Relaxed structures: Pb2SnSTe2

In Pb2SnSTe2, every Sn atom was replaced by Zn or Cd. Each began in the structure of Pb2SnSTe2, and the atoms and the lattice relaxed within its symmetry.

Pb2SnSTe2 (P-3m1), relaxed in r2SCAN (VASP):
{"group": "P-3m1", "cell": {"a": 4.444, "c": 10.857}, "sites": [["Pb", "2d", "1/3", "2/3", 0.3534], ["S", "1b", 0, 0, 0.5], ["Sn", "1a", 0, 0, 0], ["Te", "2d", "1/3", "2/3", 0.8292]]}

Pb2SnSTe2 (P-3m1), relaxed in LDA (CP2K):
{"group": "P-3m1", "cell": {"a": 4.344, "c": 10.599}, "sites": [["Pb", "2d", "1/3", "2/3", 0.3548], ["S", "1b", 0, 0, 0.5], ["Sn", "1a", 0, 0, 0], ["Te", "2d", "1/3", "2/3", 0.8272]]}

Pb2ZnSTe2 (P-3m1), unstable to distortion according to a learned potential, relaxed in LDA (CP2K):
{"group": "P-3m1", "cell": {"a": 4.186, "c": 10.315}, "sites": [["Pb", "2d", "1/3", "2/3", 0.344], ["S", "1b", 0, 0, 0.5], ["Te", "2d", "1/3", "2/3", 0.854], ["Zn", "1a", 0, 0, 0]]}

Pb2CdSTe2 (P-3m1), relaxed in LDA (CP2K):
{"group": "P-3m1", "cell": {"a": 4.296, "c": 10.352}, "sites": [["Cd", "1a", 0, 0, 0], ["Pb", "2d", "1/3", "2/3", 0.35], ["S", "1b", 0, 0, 0.5], ["Te", "2d", "1/3", "2/3", 0.8401]]}

Pb2ZnSTe2 (P-3m1), held on the lattice of Pb2SnSTe2, relaxed in PBEsol (VASP):
{"group": "P-3m1", "cell": {"a": 4.393, "c": 10.75}, "sites": [["Pb", "2d", "1/3", "2/3", 0.3431], ["S", "1b", 0, 0, 0.5], ["Te", "2d", "1/3", "2/3", 0.8557], ["Zn", "1a", 0, 0, 0]]}

Pb2ZnSTe2 (P-3m1), held on the lattice of Pb2SnSTe2, relaxed in LDA (CP2K):
{"group": "P-3m1", "cell": {"a": 4.343, "c": 10.61}, "sites": [["Pb", "2d", "1/3", "2/3", 0.3443], ["S", "1b", 0, 0, 0.5], ["Te", "2d", "1/3", "2/3", 0.854], ["Zn", "1a", 0, 0, 0]]}
